Lu3Zn2Ga (P4/mmm)

This crystal was modelled from Y3Zn2Ga (P4/mmm) by replacing Y by Lu.

Method
r2SCAN: meta-GGA DFT, gave the structure
HSE06: hybrid DFT, relaxed for itself

Computing times, on virtual CPUs of a shared Intel Xeon server
Method | k-points | One run
r2SCAN | 11×11×4 | 88 s on 1 CPU
r2SCAN+D3(BJ)-ATM | 11×11×4 | 2.7 min on 2 CPUs
HSEsol | 9×9×3 | 97 s on 4 CPUs
HSE06 | 9×9×3 | 71 s on 6 CPUs
One run is the wall time to compute the 6-atom cell from scratch, at fixed geometry with those k-points, plus any analysis of its bands, orbitals and charges, which differs between methods.

The plasma energy is the unscreened one, from the bands' slopes on the Fermi surface, which was sampled on a fine grid of its own, and not on the k-mesh. It is not the plasmon's energy, which is shifted by transitions between bands. Among metals that have been measured, Drude fits to optical data mostly come within 10% of such values for simple and noble metals. They are up to about 40% lower for transition metals and their compounds, and lower still for strongly correlated ones. The mean over directions is a root mean square. The resistivity is only the part that phonons cause in a perfect, ordered crystal, by the Boltzmann equation with harmonic phonons and no thermal expansion. In tests, half of 74 compounds measured 1.1 to 2 times r2SCAN's value, or 1.2 to 2.1 times PBEsol's, in part from their defects. A quarter measured more, carbides often several times as much, and a few about a third less than was computed. The mean over directions is the inverse of the mean conductivity, and is near a polycrystal's value. HSE06 tends to make a metal's bands too wide and its moments too large, so a GGA is often nearer to measurement.

Structure
The crystal is tetragonal (P4/mmm). Its primitive cell in extended XYZ format, in Å:
6
Lattice="3.4617 0 0 0 3.4617 0 0 0 10.3836" pbc="T T T"
Zn 1.731 1.731 1.701
Zn 1.731 1.731 8.683
Ga 1.731 1.731 5.192
Lu 0 0 0
Lu 0 0 3.445
Lu 0 0 6.939

Properties
Formation energy (eV/atom): r2SCAN gives −0.466, HSE06 gives −0.448
Volume per atom (Å³): r2SCAN gives 20.74, HSE06 gives 21.54
Resistivity from phonons at 300 K (mean over directions), in μΩ cm: r2SCAN gives 28.9
Drude plasma energy (mean over directions), in eV: r2SCAN gives 4.31

It has no band gap in r2SCAN, and the states at the Fermi level are mainly Lu d. It has none in HSEsol or HSE06 either.

Stability
At 0 K, r2SCAN finds no imaginary vibration in a supercell of 192 atoms.